Relaxed structures: HfPd2Cu

The outermost plane of Cu on both faces of a (100) film of HfPd2Cu was replaced by Li, Ni or Au. The film has 16 atoms in its cell. They relaxed, at the in-plane lattice that an earlier step gave it.

A (100) film of HfPd2Cu, about 8 Å thick ({110} on the underlying tetragonal axes), relaxed in PBEsol:
16
Lattice="7.7535 0 0 0 3.9316 0 0 0 18.8976" pbc="T T F"
Pd 1.999 0 6.535
Pd 5.754 0 6.535
Cu 0 1.966 6.498
Hf 3.877 1.966 6.561
Hf 0 0 8.418
Cu 3.877 0 8.466
Pd 1.963 1.966 8.472
Pd 5.79 1.966 8.472
Pd 1.913 0 10.425
Pd 5.84 0 10.425
Cu 0 1.966 10.431
Hf 3.877 1.966 10.48
Hf 0 0 12.336
Cu 3.877 0 12.399
Pd 1.878 1.966 12.362
Pd 5.876 1.966 12.362

A (100) film of HfPd2Cu, about 8 Å thick ({110} on the underlying tetragonal axes), relaxed in r2SCAN:
16
Lattice="7.7535 0 0 0 3.9316 0 0 0 18.8976" pbc="T T F"
Pd 1.996 0 6.482
Pd 5.757 0 6.482
Cu 0 1.966 6.452
Hf 3.877 1.966 6.524
Hf 0 0 8.407
Cu 3.877 0 8.452
Pd 1.965 1.966 8.457
Pd 5.789 1.966 8.457
Pd 1.912 0 10.44
Pd 5.842 0 10.44
Cu 0 1.966 10.446
Hf 3.877 1.966 10.491
Hf 0 0 12.373
Cu 3.877 0 12.445
Pd 1.881 1.966 12.416
Pd 5.873 1.966 12.416

A (100) film of HfPd2Cu, about 8 Å thick ({110} on the underlying tetragonal axes), with Li for the outermost Cu, relaxed in PBEsol:
16
Lattice="7.7535 0 0 0 3.9316 0 0 0 18.9028" pbc="T T F"
Li 0 1.966 5.83
Pd 2.036 0 6.55
Pd 5.717 0 6.55
Hf 3.877 1.966 6.589
Hf 0 0 8.407
Cu 3.877 0 8.516
Pd 1.948 1.966 8.477
Pd 5.806 1.966 8.477
Pd 1.929 0 10.425
Pd 5.824 0 10.425
Cu 0 1.966 10.387
Hf 3.877 1.966 10.496
Hf 0 0 12.314
Pd 1.84 1.966 12.353
Pd 5.913 1.966 12.353
Li 3.877 0 13.073

A (100) film of HfPd2Cu, about 8 Å thick ({110} on the underlying tetragonal axes), with Li for the outermost Cu, relaxed in r2SCAN:
16
Lattice="7.7535 0 0 0 3.9316 0 0 0 18.9028" pbc="T T F"
Li 0 1.966 5.73
Pd 2.029 0 6.501
Pd 5.724 0 6.501
Hf 3.877 1.966 6.551
Hf 0 0 8.391
Cu 3.877 0 8.502
Pd 1.951 1.966 8.464
Pd 5.803 1.966 8.464
Pd 1.926 0 10.439
Pd 5.827 0 10.439
Cu 0 1.966 10.401
Hf 3.877 1.966 10.512
Hf 0 0 12.352
Pd 1.848 1.966 12.401
Pd 5.906 1.966 12.401
Li 3.877 0 13.173

A (100) film of HfPd2Cu, about 8 Å thick ({110} on the underlying tetragonal axes), with Ni for the outermost Cu, relaxed in PBEsol:
16
Lattice="7.7535 0 0 0 3.9316 0 0 0 18.9028" pbc="T T F"
Pd 2.029 0 6.524
Pd 5.725 0 6.524
Ni 0 1.966 6.647
Hf 3.877 1.966 6.559
Hf 0 0 8.355
Cu 3.877 0 8.486
Pd 1.995 1.966 8.478
Pd 5.758 1.966 8.478
Pd 1.882 0 10.425
Pd 5.872 0 10.425
Cu 0 1.966 10.417
Hf 3.877 1.966 10.547
Hf 0 0 12.344
Ni 3.877 0 12.256
Pd 1.848 1.966 12.379
Pd 5.905 1.966 12.379

A (100) film of HfPd2Cu, about 8 Å thick ({110} on the underlying tetragonal axes), with Ni for the outermost Cu, relaxed in r2SCAN:
16
Lattice="7.7535 0 0 0 3.9316 0 0 0 18.9028" pbc="T T F"
Pd 2.031 0 6.469
Pd 5.722 0 6.469
Hf 3.877 1.966 6.518
Ni 0 1.966 6.614
Hf 0 0 8.335
Cu 3.877 0 8.475
Pd 2.002 1.966 8.465
Pd 5.752 1.966 8.465
Pd 1.875 0 10.438
Pd 5.878 0 10.438
Cu 0 1.966 10.428
Hf 3.877 1.966 10.568
Ni 3.877 0 12.289
Hf 0 0 12.385
Pd 1.845 1.966 12.434
Pd 5.908 1.966 12.434

A (100) film of HfPd2Cu, about 8 Å thick ({110} on the underlying tetragonal axes), with Au for the outermost Cu, relaxed in PBEsol:
16
Lattice="7.7535 0 0 0 3.9316 0 0 0 18.9028" pbc="T T F"
Au 0 1.966 6.333
Pd 2.07 0 6.523
Pd 5.684 0 6.523
Hf 3.877 1.966 6.55
Hf 0 0 8.364
Cu 3.877 0 8.502
Pd 2.01 1.966 8.501
Pd 5.743 1.966 8.501
Pd 1.867 0 10.401
Pd 5.887 0 10.401
Cu 0 1.966 10.401
Hf 3.877 1.966 10.538
Hf 0 0 12.353
Pd 1.807 1.966 12.379
Pd 5.947 1.966 12.379
Au 3.877 0 12.57

A (100) film of HfPd2Cu, about 8 Å thick ({110} on the underlying tetragonal axes), with Au for the outermost Cu, relaxed in r2SCAN:
16
Lattice="7.7535 0 0 0 3.9316 0 0 0 18.9028" pbc="T T F"
Au 0 1.966 6.279
Pd 2.077 0 6.468
Pd 5.676 0 6.468
Hf 3.877 1.966 6.517
Hf 0 0 8.348
Cu 3.877 0 8.493
Pd 2.015 1.966 8.49
Pd 5.739 1.966 8.49
Pd 1.862 0 10.412
Pd 5.891 0 10.412
Cu 0 1.966 10.41
Hf 3.877 1.966 10.555
Hf 0 0 12.386
Pd 1.799 1.966 12.435
Pd 5.954 1.966 12.435
Au 3.877 0 12.624
